Relaxed structures: CaAl2O4

In CaAl2O4, one Ca atom in 4 was replaced by Sr, Ag or Bi. All runs used one cell of 28 atoms, in which the atoms and the lattice relaxed.

Sr substituting for Ca in CaAl2O4 (P21/m), 1 in 4, relaxed in HSE06:
28
Lattice="-5.5666 3.7838 0.0096 5.5666 3.7838 -0.0096 1.3882 -3.7838 -6.9839" pbc="T T T"
O -0.69 -0.946 -6.479
O 2.089 -0.946 -6.496
O 4.849 -0.946 -6.511
O 2.083 2.838 -6.47
Al -3.466 0.929 -6.209
Al 2.101 0.963 -6.218
Al -0.717 0.946 -6.093
Al 4.85 0.946 -6.103
O -2.123 0.907 -4.863
O 0.721 0.99 -4.892
O 3.443 0.985 -4.873
O 0.721 4.686 -4.892
Sr 2.074 -0.946 -3.988
Ca 2.081 2.838 -4.015
Ca -0.695 0.948 -2.97
Ca -0.695 4.728 -2.97
O 0.631 -0.946 -2.063
O -2.018 2.838 -2.084
O 0.66 2.838 -2.115
O 3.517 2.838 -2.141
Al -3.456 2.838 -0.859
Al 2.103 2.838 -0.905
Al -0.703 2.838 -0.77
Al 4.843 2.838 -0.782
O -0.695 0.944 -0.512
O -3.474 4.723 -0.49
O -0.695 4.732 -0.512
O 2.093 4.736 -0.499

Sr substituting for Ca in CaAl2O4 (P21/m), 1 in 4, relaxed in PBEsol:
28
Lattice="-5.5783 3.7861 0.0084 5.5783 3.7861 -0.0084 1.3897 -3.7861 -6.9723" pbc="T T T"
O -0.693 -0.947 -6.462
O 2.093 -0.947 -6.479
O 4.856 -0.947 -6.492
O 2.086 2.84 -6.452
Al -3.474 0.929 -6.193
Al 2.104 0.964 -6.201
Al -0.72 0.947 -6.075
Al 4.858 0.946 -6.083
O 0.723 0.991 -4.868
O 0.723 4.688 -4.868
O -2.131 0.907 -4.839
O 3.447 0.986 -4.847
Sr 2.078 -0.947 -3.978
Ca 2.085 2.84 -4.001
Ca -0.697 0.948 -2.972
Ca -0.697 4.731 -2.972
O 3.527 2.84 -2.153
O 0.629 -0.947 -2.074
O -2.018 2.84 -2.097
O 0.66 2.84 -2.127
Al -3.463 2.84 -0.867
Al 2.108 2.84 -0.912
Al -0.703 2.84 -0.776
Al 4.852 2.84 -0.786
O -0.697 0.944 -0.518
O -3.481 4.726 -0.496
O -0.697 4.735 -0.518
O 2.098 4.739 -0.505

Sr substituting for Ca in CaAl2O4 (P21/m), 1 in 4, relaxed in r2SCAN:
28
Lattice="-5.5787 3.779 0.0095 5.5787 3.779 -0.0095 1.3911 -3.779 -6.9937" pbc="T T T"
O -0.691 -0.945 -6.487
O 2.093 -0.945 -6.505
O 4.859 -0.945 -6.52
O 2.087 2.834 -6.478
Al -3.474 0.927 -6.217
Al 2.105 0.963 -6.227
Al -0.719 0.945 -6.099
Al 4.86 0.945 -6.108
O -2.128 0.904 -4.87
O 0.722 0.991 -4.898
O 3.451 0.985 -4.879
O 0.722 4.678 -4.898
Sr 2.078 -0.945 -3.988
Ca 2.086 2.834 -4.015
Ca -0.696 0.946 -2.979
Ca -0.696 4.722 -2.979
O 0.63 -0.945 -2.065
O -2.02 2.834 -2.086
O 0.662 2.834 -2.12
O 3.525 2.834 -2.145
Al -3.463 2.834 -0.863
Al 2.108 2.834 -0.91
Al -0.704 2.834 -0.772
Al 4.853 2.834 -0.785
O -0.696 0.942 -0.514
O -3.482 4.717 -0.491
O -0.696 4.726 -0.514
O 2.097 4.731 -0.501

Ag substituting for Ca in CaAl2O4 (P21/m), 1 in 4, spin-polarized, relaxed in HSE06 (doubtful: the result may have an error that comes from the set-up or the analysis):
28
Lattice="-5.5583 3.7609 0.0348 5.5589 3.7618 0.0219 1.382 -3.8138 -6.9686" pbc="T T T"
O -0.708 -1.027 -6.455
O 2.066 -1.001 -6.463
O 4.83 -1.032 -6.456
O 2.058 2.739 -6.413
Al 2.079 0.847 -6.163
Al -0.756 0.839 -6.059
Al 4.844 0.834 -6.065
Al -3.481 0.936 -6.071
O -2.117 0.784 -4.827
O 0.722 0.89 -4.825
O 3.402 0.899 -4.801
O 0.681 4.55 -4.833
Ca 2.062 2.817 -3.956
Ag 2.06 -0.382 -3.637
Ca -0.831 0.97 -2.974
Ca -0.586 4.741 -2.948
O 0.66 -0.958 -2.093
O -2.083 2.813 -2.08
O 0.63 2.816 -2.091
O 3.511 2.812 -2.097
Al 2.082 2.79 -0.874
Al -3.482 2.801 -0.806
Al -0.706 2.808 -0.75
Al 4.825 2.821 -0.738
O -0.71 0.928 -0.515
O -0.71 4.687 -0.478
O -3.497 4.681 -0.448
O 2.084 4.679 -0.446

Ag substituting for Ca in CaAl2O4 (P21/m), 1 in 4, spin-polarized, relaxed in PBEsol (doubtful: the result may have an error that comes from the set-up or the analysis):
28
Lattice="-5.5718 3.7618 0.0301 5.5727 3.7632 0.018 1.3848 -3.807 -6.9596" pbc="T T T"
O -0.71 -1.019 -6.445
O 2.072 -0.992 -6.449
O 4.839 -1.024 -6.443
O 2.063 2.752 -6.407
Al 2.084 0.859 -6.153
Al 4.856 0.845 -6.055
Al -3.489 0.944 -6.056
Al -0.76 0.849 -6.049
O -2.123 0.786 -4.807
O 0.719 0.916 -4.816
O 3.413 0.925 -4.79
O 0.683 4.556 -4.818
Ca 2.067 2.819 -3.947
Ag 2.064 -0.385 -3.643
Ca -0.824 0.966 -2.977
Ca -0.597 4.738 -2.955
O 0.655 -0.967 -2.1
O -2.081 2.806 -2.091
O 0.63 2.817 -2.105
O 3.522 2.814 -2.112
Al 2.087 2.791 -0.885
Al -3.491 2.802 -0.822
Al -0.705 2.809 -0.758
Al 4.835 2.822 -0.746
O -0.712 0.929 -0.52
O -3.506 4.682 -0.458
O -0.712 4.689 -0.491
O 2.09 4.68 -0.458

Ag substituting for Ca in CaAl2O4 (P21/m), 1 in 4, spin-polarized, relaxed in r2SCAN (doubtful: the result may have an error that comes from the set-up or the analysis):
28
Lattice="-5.5711 3.7516 0.0268 5.5718 3.7526 0.0137 1.3853 -3.7894 -6.9702" pbc="T T T"
O -0.711 -1.005 -6.461
O 2.07 -0.981 -6.465
O 4.842 -1.01 -6.46
O 2.063 2.752 -6.426
Al 2.084 0.866 -6.174
Al -3.488 0.948 -6.075
Al -0.759 0.858 -6.064
Al 4.856 0.854 -6.071
O -2.123 0.803 -4.829
O 0.72 0.913 -4.84
O 3.413 0.921 -4.816
O 0.684 4.562 -4.843
Ca 2.066 2.818 -3.957
Ag 2.064 -0.417 -3.67
Ca -0.814 0.963 -2.982
Ca -0.606 4.723 -2.964
O 0.656 -0.958 -2.09
O -2.081 2.803 -2.085
O 0.632 2.806 -2.098
O 3.519 2.804 -2.106
Al 2.087 2.784 -0.884
Al -3.49 2.797 -0.823
Al -0.706 2.801 -0.756
Al 4.835 2.814 -0.746
O -0.711 0.927 -0.515
O -3.505 4.671 -0.457
O -0.711 4.677 -0.491
O 2.088 4.669 -0.46

Bi substituting for Ca in CaAl2O4 (P21/m), 1 in 4, spin-polarized, relaxed in HSE06:
28
Lattice="-5.5948 3.7711 0.0154 5.5943 3.7704 -0.0055 1.3963 -3.7798 -7.0769" pbc="T T T"
O 2.098 -0.954 -6.6
O -0.688 -0.932 -6.585
O 4.86 -0.93 -6.623
O 2.084 2.836 -6.56
Al -3.491 0.936 -6.336
Al 2.104 0.908 -6.213
Al -0.707 0.968 -6.197
Al 4.85 0.954 -6.205
O -2.125 0.901 -4.979
O 0.687 1.046 -4.978
O 3.489 1.039 -4.952
O 0.706 4.663 -5.013
Ca 2.087 2.825 -4.054
Bi -3.512 2.434 -3.784
Ca -0.613 0.911 -3.02
Ca -0.791 4.686 -3.015
O 3.543 2.818 -2.158
O 0.635 -0.9 -2.065
O 0.643 2.825 -2.136
O -2.045 2.87 -2.083
Al 2.106 2.857 -0.93
Al -3.488 2.842 -0.793
Al -0.694 2.842 -0.772
Al 4.852 2.824 -0.775
O -0.709 0.952 -0.542
O -3.493 4.721 -0.497
O -0.694 4.725 -0.507
O 2.082 4.736 -0.478

Bi substituting for Ca in CaAl2O4 (P21/m), 1 in 4, spin-polarized, relaxed in PBEsol:
28
Lattice="-5.6066 3.7718 0.0223 5.6061 3.771 0.003 1.3983 -3.795 -7.076" pbc="T T T"
O 2.103 -0.971 -6.587
O -0.691 -0.949 -6.573
O 4.867 -0.948 -6.608
O 2.088 2.817 -6.539
Al -3.499 0.916 -6.32
Al -0.71 0.948 -6.181
Al 2.108 0.896 -6.195
Al 4.859 0.936 -6.189
O -2.13 0.874 -4.959
O 0.688 1.029 -4.951
O 0.707 4.639 -4.985
O 3.495 1.023 -4.924
Ca 2.091 2.819 -4.03
Bi -3.521 2.451 -3.795
Ca -0.632 0.914 -3.019
Ca -0.775 4.689 -3.008
O 3.554 2.816 -2.163
O 0.63 -0.889 -2.075
O 0.643 2.824 -2.14
O -2.043 2.882 -2.086
Al 2.111 2.856 -0.932
Al -3.495 2.843 -0.801
Al -0.694 2.842 -0.771
Al 4.86 2.824 -0.774
O -0.713 0.951 -0.545
O -3.5 4.722 -0.493
O -0.694 4.724 -0.5
O 2.086 4.736 -0.473

Bi substituting for Ca in CaAl2O4 (P21/m), 1 in 4, spin-polarized, relaxed in r2SCAN:
28
Lattice="-5.6054 3.7653 0.018 5.6049 3.7646 -0.0028 1.3989 -3.7789 -7.0921" pbc="T T T"
O 2.101 -0.958 -6.611
O -0.688 -0.936 -6.596
O 4.869 -0.935 -6.635
O 2.088 2.825 -6.569
Al -3.498 0.928 -6.344
Al 2.108 0.905 -6.225
Al 4.86 0.945 -6.213
Al -0.709 0.96 -6.205
O -2.128 0.888 -4.99
O 0.689 1.041 -4.986
O 3.495 1.033 -4.961
O 0.706 4.644 -5.02
Ca 2.091 2.816 -4.052
Bi -3.52 2.438 -3.789
Ca -0.623 0.912 -3.031
Ca -0.783 4.68 -3.024
O 3.55 2.813 -2.16
O 0.635 -0.895 -2.066
O 0.645 2.821 -2.137
O -2.047 2.869 -2.08
Al 2.11 2.851 -0.932
Al -3.494 2.839 -0.794
Al -0.694 2.837 -0.772
Al 4.861 2.82 -0.777
O -0.71 0.95 -0.543
O -3.501 4.714 -0.495
O -0.696 4.717 -0.505
O 2.086 4.729 -0.477
